Crystal record: AuAgCl2 (R3m)

This crystal was modelled from AuCuI2 (R3m; itself made from CuI by substitution) by replacing Cu by Ag, then replacing I by Cl.

Method
PBEsol: plane-wave DFT (VASP), gave the structure
HSE06@PBE: hybrid DFT (GPAW), at the PBEsol geometry
r2SCAN: meta-GGA DFT (GPAW), at the PBEsol geometry

Computing times, on virtual CPUs of a shared server
Method | k-points | One run
PBEsol (VASP) | 8×8×8 | not given
r2SCAN (GPAW) | 8×8×8 | 9.3 min on 2 CPUs
HSE06@PBE (GPAW) | 5×5×5 | 9.2 min on 2 CPUs
One run is the wall time to compute the 4-atom cell from scratch, at fixed geometry with those k-points, plus any analysis of its bands, orbitals and charges, which differs between methods.

An atom moved by 1.2 Å as the cell relaxed, so its bonds may not be those that it was built with. A machine-learned potential finds that this structure, once disturbed, distorts and gains at least 170 meV per atom.

Structure
The crystal is trigonal (R3m). Its primitive cell in extended XYZ format, in Å:
4
Lattice="4.0215 0 0 -2.0107 -3.4827 0 0 2.3218 -6.6108" pbc="T T T"
Ag 0 0 -2.078
Cl 2.011 -1.161 -5.97
Cl 0 -2.322 -3.107
Au 2.011 -1.161 -0.414

Properties
Property | Method and value
Band gap (eV) | PBEsol gives 0.09, HSE06@PBE gives 1.12, r2SCAN gives 0.39
Formation energy (eV/atom) | PBEsol gives −0.128
Volume per atom (Å³) | PBEsol gives 23.15
Highest TO phonon at Γ (cm⁻¹) | PBEsol gives 171

The PBEsol gap is so narrow that the bands may be crossed or inverted. The machine-learned potential MACE-MPA-0 has no result, as it relaxes the crystal to another structure.

Stability
At 0 K, PBEsol finds it unstable, with imaginary vibration at the zone centre (down to 71i cm⁻¹).